Relaxed structures: Nb3Rh

Superlattices of Nb3Rh and Nb3Co were built with (001) interfaces. Each has n planes of Rh and then n of Co, and n was varied. Each stands free: its atoms and lattice relaxed, so the two kinds of layer share one in-plane lattice. The two pure crystals are given unstrained, in the same structure.

Nb3Rh (Pm-3n), relaxed in r2SCAN:
{"group": "Pm-3n", "cell": {"a": 5.148}, "sites": [["Nb", "6c", 0, 0.5, 0.25], ["Rh", "2a", 0, 0, 0]]}

Nb3Rh (Pm-3n), relaxed in r2SCAN+rVV10:
{"group": "Pm-3n", "cell": {"a": 5.134}, "sites": [["Nb", "6c", 0, 0.5, 0.25], ["Rh", "2a", 0, 0, 0]]}

Nb3Rh (Pm-3n), relaxed in HSE06:
{"group": "Pm-3n", "cell": {"a": 5.125}, "sites": [["Nb", "6c", 0, 0.5, 0.25], ["Rh", "2a", 0, 0, 0]]}

Nb6CoRh (Pm-3), 1 + 1 superlattice, relaxed in PBEsol:
{"group": "Pm-3", "cell": {"a": 5.066}, "sites": [["Co", "1a", 0, 0, 0], ["Nb", "6f", 0, 0.5, 0.248], ["Rh", "1b", 0.5, 0.5, 0.5]]}

Nb6CoRh (Pm-3), 1 + 1 superlattice, relaxed in r2SCAN+rVV10:
{"group": "Pm-3", "cell": {"a": 5.091}, "sites": [["Co", "1a", 0, 0, 0], ["Nb", "6f", 0, 0.5, 0.2482], ["Rh", "1b", 0.5, 0.5, 0.5]]}

Nb6CoRh (Pm-3), 1 + 1 superlattice, relaxed in HSE06:
{"group": "Pm-3", "cell": {"a": 5.082}, "sites": [["Co", "1a", 0, 0, 0], ["Nb", "6f", 0, 0.5, 0.2487], ["Rh", "1b", 0.5, 0.5, 0.5]]}

Nb6CoRh (P-4m2), 2 + 2 superlattice, relaxed in PBEsol:
{"group": "P-4m2", "cell": {"a": 5.067, "c": 10.13}, "sites": [["Co", "2g", 0, 0.5, 0.1249], ["Nb", "1b", 0.5, 0.5, 0], ["Nb", "1c", 0.5, 0.5, 0.5], ["Nb", "2f", 0.5, 0.5, 0.2482], ["Nb", "4j", 0, 0.2495, 0.8782], ["Nb", "4j", 0, 0.2508, 0.3714], ["Rh", "2g", 0, 0.5, 0.625]]}

Nb6CoRh (P-4m2), 2 + 2 superlattice, relaxed in r2SCAN+rVV10:
{"group": "P-4m2", "cell": {"a": 5.091, "c": 10.179}, "sites": [["Co", "2g", 0, 0.5, 0.125], ["Nb", "1b", 0.5, 0.5, 0], ["Nb", "1c", 0.5, 0.5, 0.5], ["Nb", "2f", 0.5, 0.5, 0.2483], ["Nb", "4j", 0, 0.2495, 0.8783], ["Nb", "4j", 0, 0.2507, 0.3714], ["Rh", "2g", 0, 0.5, 0.6249]]}

Nb6CoRh (P-4m2), 2 + 2 superlattice, relaxed in HSE06:
{"group": "P-4m2", "cell": {"a": 5.081, "c": 10.154}, "sites": [["Co", "2g", 0, 0.5, 0.1252], ["Nb", "1b", 0.5, 0.5, 0], ["Nb", "1c", 0.5, 0.5, 0.5], ["Nb", "2f", 0.5, 0.5, 0.2487], ["Nb", "4j", 0, 0.2497, 0.8785], ["Nb", "4j", 0, 0.2506, 0.3712], ["Rh", "2g", 0, 0.5, 0.6249]]}

Nb3Co (Pm-3n), relaxed in r2SCAN:
{"group": "Pm-3n", "cell": {"a": 5.056}, "sites": [["Co", "2a", 0, 0, 0], ["Nb", "6c", 0, 0.5, 0.25]]}

Nb3Co (Pm-3n), relaxed in r2SCAN+rVV10:
{"group": "Pm-3n", "cell": {"a": 5.042}, "sites": [["Co", "2a", 0, 0, 0], ["Nb", "6c", 0, 0.5, 0.25]]}

Nb3Co (Pm-3n), relaxed in HSE06:
{"group": "Pm-3n", "cell": {"a": 5.034}, "sites": [["Co", "2a", 0, 0, 0], ["Nb", "6c", 0, 0.5, 0.25]]}
